Relaxed structures: FeGaCl6

Sheets with different numbers of (0001) layers were taken from layered FeGaCl6, stacked as in the bulk. Each sheet stands free in vacuum, and its atoms and in-plane lattice relaxed.

A sheet of FeGaCl6 (R3), 1 layer, spin-polarized, relaxed in rev-vdW-DF2 (VASP) (doubtful: the cells may be in different spin or electronic states, so their differences needn't come from the stated change):
8
Lattice="6.0615 0 0 -3.0307 5.2494 0 0 0 15.6253" pbc="T T F"
Cl -1.075 1.877 6.445
Cl 1.943 3.38 6.445
Cl -0.868 5.242 6.445
Fe 3.031 1.75 7.813
Ga 0 3.5 7.813
Cl 1.075 1.877 9.182
Cl -1.943 3.38 9.182
Cl 0.868 5.242 9.182

A sheet of FeGaCl6 (R3), 2 layers, spin-polarized, relaxed in rev-vdW-DF2 (VASP) (doubtful: the run may have ended in a false, metastable or unconverged electronic or spin state):
16
Lattice="5.9226 0 0 -2.9613 5.1292 0 0 0 21.274" pbc="T T F"
Cl 2.111 0.077 6.466
Cl 4.801 1.79 6.466
Cl 1.972 3.263 6.466
Fe 2.961 1.71 7.789
Ga 0 3.419 7.78
Cl 3.823 0.08 9.101
Cl 1.119 1.779 9.101
Cl 3.942 3.27 9.101
Cl -0.855 1.785 12.173
Cl 1.843 3.496 12.173
Cl -0.988 4.978 12.173
Ga 0 0 13.501
Fe 0 3.419 13.484
Cl 0.853 1.789 14.81
Cl -1.839 3.496 14.81
Cl 0.986 4.973 14.81
